Relaxed structures: Pb5SSe4

In Pb5SSe4, one Pb atom in 15 (next to 2 S and 4 Se) was replaced by Ge or Sb. All runs used one cell of 30 atoms, in which the atoms and the lattice relaxed.

Ge substituting for Pb (next to 2 S and 4 Se) in Pb5SSe4 (I4/m), 1 in 15, relaxed in PBEsol (VASP):
30
Lattice="-0.0002 9.5285 -0.0001 9.5265 -0.0002 -0.0001 -4.7632 4.7644 -9.1174" pbc="T T T"
S 0.001 9.526 -9.023
Pb 0 9.526 -6.225
Pb -1.996 3.832 -6.126
Pb 2 5.69 -6.126
Se -0.92 6.656 -6.065
Pb 5.693 7.527 -6.126
Se 2.867 8.61 -6.065
Se -2.873 10.444 -6.065
Pb 3.835 11.524 -6.126
Se 0.914 12.397 -6.065
S 4.761 4.763 -5.95
Pb 0.94 2.812 -3.051
Pb 4.763 4.762 -3.121
Pb -0.94 6.713 -3.051
Pb 2.812 8.586 -3.051
Pb 6.714 10.466 -3.051
Se 3.845 1.887 -3.014
Se 7.637 3.846 -3.015
Se 1.886 5.68 -3.015
Se 5.678 7.638 -3.015
S -0.002 9.528 -2.732
Ge -0.003 9.53 -0.282
Se 6.803 0.912 -0.001
Pb 3.863 1.917 -0.019
Se 0.915 2.723 -0.001
Pb 7.606 3.862 -0.019
Pb 1.917 5.665 -0.018
Se 8.611 6.8 -0.001
Pb 5.662 7.607 -0.019
Se 2.724 8.611 -0.001

Sb substituting for Pb (next to 2 S and 4 Se) in Pb5SSe4 (I4/m), 1 in 15, relaxed in PBEsol (VASP):
{"group": "I4", "cell": {"a": 9.56, "c": 18.238}, "sites": [["Pb", "2a", 0, 0, 0.3289], ["Pb", "2a", 0, 0, 0.6601], ["Pb", "8c", 0.0962, 0.7049, 0.4997], ["Pb", "8c", 0.0978, 0.7078, 0.1663], ["Pb", "8c", 0.0988, 0.7033, 0.8323], ["S", "2a", 0, 0, 0.1685], ["S", "2a", 0, 0, 0.504], ["S", "2a", 0, 0, 0.8512], ["Sb", "2a", 0, 0, 0.9936], ["Se", "8c", 0.0966, 0.6989, 0.3341], ["Se", "8c", 0.0969, 0.6992, 0.6666], ["Se", "8c", 0.0975, 0.7116, 0.9998]]}

Sb substituting for Pb (next to 2 S and 4 Se) in Pb5SSe4 (I4/m), 1 in 15, relaxed in r2SCAN (VASP):
{"group": "I4", "cell": {"a": 9.683, "c": 18.507}, "sites": [["Pb", "2a", 0, 0, 0.3281], ["Pb", "2a", 0, 0, 0.659], ["Pb", "8c", 0.0969, 0.7046, 0.4995], ["Pb", "8c", 0.0975, 0.7078, 0.1654], ["Pb", "8c", 0.0989, 0.6999, 0.8318], ["S", "2a", 0, 0, 0.1746], ["S", "2a", 0, 0, 0.5077], ["S", "2a", 0, 0, 0.8535], ["Sb", "2a", 0, 0, 0.9895], ["Se", "8c", 0.0965, 0.6984, 0.3342], ["Se", "8c", 0.097, 0.6987, 0.6668], ["Se", "8c", 0.0975, 0.7117, 0.9996]]}
